Crystal record: TiTa2VC4 (P4/mmm)

TiTa2VC4 was derived from HfTa2VC4 (P4/mmm; itself made from TaC by substitution) by replacing Hf by Ti.

How was it computed?
r2SCAN: meta-GGA DFT (our DFT code), gave the structure
PBEsol: plane-wave DFT (our DFT code), relaxed for itself
MACE-MPA-0: machine-learned potential, relaxed for itself

Computing times, on virtual CPUs of a shared Intel Xeon (Granite Rapids) server
Method | k-points | One run
r2SCAN (our DFT code) | 9×9×9 | 71 s on 1 CPU
r2SCAN (VASP) | 9×9×9 | not given
PBEsol (our DFT code) | 9×9×9 | 37 s on 1 CPU
SCAN (VASP) | 9×9×9 | not given
MACE-MPA-0 | n/a | under 1 s on 1 CPU
One run is the wall time to compute the 8-atom cell from scratch, at fixed geometry with those k-points, plus any analysis of its bands, orbitals and charges, which differs between methods.

The density of states is a broadened average over interpolated bands, and can be 20% or more from the value at the Fermi level itself. The formation energy's elemental references include diamond-cubic C.

Where are the atoms?
data_TiTa2VC4
_symmetry_space_group_name_H-M 'P4/mmm'
_symmetry_Int_Tables_number 123
_cell_length_a 4.37
_cell_length_b 4.37
_cell_length_c 4.36
_cell_angle_alpha 90
_cell_angle_beta 90
_cell_angle_gamma 90
loop_
_atom_site_label
_atom_site_fract_x
_atom_site_fract_y
_atom_site_fract_z
C1 0 0.5 0.5
C2 0.5 0.5 0
C3 0 0 0
V1 0.5 0.5 0.5
Ti1 0 0 0.5
Ta1 0 0.5 0

What is known of its stability?
At 0 K, MACE-MPA-0 finds no imaginary vibration in a supercell of 64 atoms.

What does the calculation predict?
Property | Method and value
Formation energy (eV/atom) | r2SCAN gives −0.789, PBEsol gives −0.709, MACE-MPA-0 gives −0.706
Volume per atom (Å³) | r2SCAN gives 10.41, PBEsol gives 10.22, MACE-MPA-0 gives 10.41
Bulk modulus (GPa) | PBEsol gives 319, MACE-MPA-0 gives 330
Density of states at E_F (states/eV per atom) | r2SCAN gives 0.39, PBEsol gives 0.39
Shear modulus (GPa) | PBEsol gives 231, MACE-MPA-0 gives 215

It has no band gap in r2SCAN, and the states at the Fermi level are mainly V d and Ta d.